Relaxed structures: Ta3Al5

In Ta3Al5, every Ta atom was replaced by Ti or Nb. Each began in the structure of Ta3Al5, and the atoms and the lattice relaxed within its symmetry.

Ti3Al5 (Pmmm), relaxed in r2SCAN (VASP):
{"group": "Pmmm", "cell": {"a": 3.901, "b": 4.02, "c": 8.07}, "sites": [["Al", "1a", 0, 0, 0], ["Al", "1c", 0, 0, 0.5], ["Al", "1h", 0.5, 0.5, 0.5], ["Al", "2s", 0.5, 0, 0.2425], ["Ti", "1f", 0.5, 0.5, 0], ["Ti", "2r", 0, 0.5, 0.2649]]}

Ti3Al5 (Pmmm), relaxed in PBE (Quantum ESPRESSO):
{"group": "Pmmm", "cell": {"a": 3.916, "b": 4.037, "c": 8.117}, "sites": [["Al", "1a", 0, 0, 0], ["Al", "1c", 0, 0, 0.5], ["Al", "1h", 0.5, 0.5, 0.5], ["Al", "2s", 0.5, 0, 0.2416], ["Ti", "1f", 0.5, 0.5, 0], ["Ti", "2r", 0, 0.5, 0.2652]]}

Nb3Al5 (Pmmm), relaxed in PBE (Quantum ESPRESSO):
{"group": "Pmmm", "cell": {"a": 3.863, "b": 4.065, "c": 8.371}, "sites": [["Al", "1a", 0, 0, 0], ["Al", "1c", 0, 0, 0.5], ["Al", "1h", 0.5, 0.5, 0.5], ["Al", "2s", 0.5, 0, 0.2406], ["Nb", "1f", 0.5, 0.5, 0], ["Nb", "2r", 0, 0.5, 0.2722]]}
